Crystal record: HfVO4 (Pmn21)

HfVO4 was built from TiVO4 (I-4m2; itself made from TiO2 by substitution) by replacing Ti by Mo, then replacing Mo by Hf, then relaxing it anew from a structure of space group Pmn21.

We optimised the atoms and lattice with plane-wave PBEsol in VASP, keeping the symmetry. We then ran revTPSS (VASP) on the result. For comparison we relaxed it with the machine-learned potential MACE-MPA-0.

Computing times, on virtual CPUs of a shared server
Method | k-points | One run
PBEsol (VASP) | 8×8×3 | 3.7 min on 6 CPUs
revTPSS (VASP) | 8×8×3 | 7.4 min on 8 CPUs
MACE-MPA-0 | n/a | under 1 s on 1 CPU
One run is the wall time to compute the 12-atom cell from scratch, at fixed geometry with those k-points, plus any analysis of its bands, orbitals and charges, which differs between methods.

PBEsol often misses the gap of magnetic compounds like this one. The density of states is a broadened average over interpolated bands, and can be 20% or more from the value at the Fermi level itself. The spins were started parallel, and another order may lie lower.

Orthorhombic, Pmn21 (No. 31), with a = 3.869 Å, b = 3.849 Å, c = 9.917 Å
O 2a (0, 0.261, 0.035), 2a (0, 0.247, 0.468), 2a (0, 0.753, 0.694), 2a (0, 0.743, 0.305)
Hf 2a (0, 0.242, 0.247)
V 2a (0, 0.703, 0.501)

At 0 K, MACE-MPA-0 finds no imaginary vibration in a supercell of 48 atoms. Local-orbital LDA in the program SIESTA relaxes the crystal into a higher symmetry, or very nearly so.

Property | Method and value
Formation energy (eV/atom) | PBEsol gives −2.965
Spin moment per atom (μB) | PBEsol gives 0.17, revTPSS gives 0.17
Volume per atom (Å³) | PBEsol gives 12.31, MACE-MPA-0 gives 13.02
Bulk modulus (GPa) | MACE-MPA-0 gives 141
Density of states within 0.4 eV of E_F (states/eV per atom) | PBEsol gives 0.42, revTPSS gives 0.27

It has no band gap in PBEsol, and the states at the Fermi level are mainly V d.